Pd8Ga2Ge (Immm)

The starting structure is a calculated one from the Alexandria database (agm005842323).

Method
Our DFT code relaxed the cell in r2SCAN, with our DFT code's soft PAW datasets, plane waves to 500 eV, Gaussian smearing of 0.1 eV. That geometry also served for the hybrid HSE06 (our DFT code). A copy was also relaxed with PBEsol (our DFT code) and the machine-learned potential PET-OMAD-S.

Computing times, on virtual CPUs of a shared AMD EPYC server
Method | k-points | One run
r2SCAN (our DFT code) | 9×9×9 | 1.7 min on 2 CPUs
r2SCAN (GPAW) | 9×9×9 | not given
PBEsol (our DFT code) | 9×9×9 | 2.1 min on 1 CPU
r2SCAN-L (VASP) | 9×9×9 | not given
r2SCAN+SOC (our DFT code) | 9×9×9 | 1.7 min on 6 CPUs
HSE06 (our DFT code) | 9×9×9 | 1.9 min on 16 CPUs
HSEsol (our DFT code) | 9×9×9 | 1.7 min on 16 CPUs
PET-OMAD-S | n/a | under 1 s on 1 CPU
One run is the wall time to compute the 11-atom cell from scratch, at fixed geometry with those k-points, plus any analysis of its bands, orbitals and charges, which differs between methods.

HSE06 tends to make a metal's bands too wide and its moments too large, so a GGA is often nearer to measurement. The density of states is a broadened average over interpolated bands, and can be 20% or more from the value at the Fermi level itself.

Properties
Property | r2SCAN | HSE06 | PBEsol | PET-OMAD-S
Formation energy (eV/atom) | −0.473 | n/a | −0.483 | −0.495
Volume per atom (Å³) | 15.01 | n/a | 14.71 | 14.71
Bulk modulus (GPa) | n/a | n/a | 175 | 164
Density of states within 0.4 eV of E_F (states/eV per atom) | 0.40 | 0.29 | 0.45 | n/a
Shear modulus (GPa) | n/a | n/a | 48 | 47
Debye temperature from elasticity (K) | n/a | n/a | 289 | 283
Highest phonon at Γ (cm⁻¹) | n/a | n/a | 235 | 229

It has no band gap in r2SCAN. It has none in HSE06 or HSEsol either.

Stability
At 0 K, PBEsol finds no imaginary vibration at the zone centre, though PET-OMAD-S finds it unstable, with imaginary vibration in a supercell of 22 atoms (down to 36i cm⁻¹).

Structure
{"space_group": "Immm (No. 71)", "abc_angstrom": [4.093, 7.044, 11.456], "angles": [90, 90, 90], "sites": [["Ga", "4j", 0, 0.5, 0.1902], ["Ge", "2b", 0.5, 0, 0], ["Pd", "4g", 0, 0.3123, 0], ["Pd", "4i", 0, 0, 0.1385], ["Pd", "8l", 0, 0.2255, 0.3398]]}